Relaxed structures: NaBr

Hydrostatic pressure was applied to NaBr. The atoms and the lattice relaxed at each pressure.

NaBr (Fm-3m), relaxed in LDA (Quantum ESPRESSO):
{"group": "Fm-3m", "cell": {"a": 5.79}, "sites": [["Br", "4b", 0, 0, 0.5], ["Na", "4a", 0, 0, 0]]}

NaBr (Fm-3m), at 1.5 GPa, relaxed in LDA (Quantum ESPRESSO):
{"group": "Fm-3m", "cell": {"a": 5.694}, "sites": [["Br", "4b", 0, 0, 0.5], ["Na", "4a", 0, 0, 0]]}

NaBr (Fm-3m), at 1.5 GPa, relaxed in r2SCAN (VASP):
{"group": "Fm-3m", "cell": {"a": 5.8}, "sites": [["Br", "4b", 0, 0, 0.5], ["Na", "4a", 0, 0, 0]]}

NaBr (Fm-3m), at 1.5 GPa, relaxed in PBEsol+D3(BJ) (SIESTA):
{"group": "Fm-3m", "cell": {"a": 5.723}, "sites": [["Br", "4b", 0, 0, 0.5], ["Na", "4a", 0, 0, 0]]}

NaBr (Fm-3m), at 3 GPa, relaxed in PBEsol (GPAW):
{"group": "Fm-3m", "cell": {"a": 5.72}, "sites": [["Br", "4b", 0, 0, 0.5], ["Na", "4a", 0, 0, 0]]}

NaBr (Fm-3m), at 3 GPa, relaxed in LDA (Quantum ESPRESSO):
{"group": "Fm-3m", "cell": {"a": 5.618}, "sites": [["Br", "4b", 0, 0, 0.5], ["Na", "4a", 0, 0, 0]]}

NaBr (Fm-3m), at 3 GPa, relaxed in PBEsol+D3(BJ) (SIESTA):
{"group": "Fm-3m", "cell": {"a": 5.642}, "sites": [["Br", "4b", 0, 0, 0.5], ["Na", "4a", 0, 0, 0]]}

NaBr (Fm-3m), at 6 GPa, relaxed in PBEsol (GPAW):
{"group": "Fm-3m", "cell": {"a": 5.583}, "sites": [["Br", "4b", 0, 0, 0.5], ["Na", "4a", 0, 0, 0]]}

NaBr (Fm-3m), at 6 GPa, relaxed in LDA (Quantum ESPRESSO):
{"group": "Fm-3m", "cell": {"a": 5.499}, "sites": [["Br", "4b", 0, 0, 0.5], ["Na", "4a", 0, 0, 0]]}

NaBr (Fm-3m), at 6 GPa, relaxed in PBEsol+D3(BJ) (SIESTA):
{"group": "Fm-3m", "cell": {"a": 5.517}, "sites": [["Br", "4b", 0, 0, 0.5], ["Na", "4a", 0, 0, 0]]}
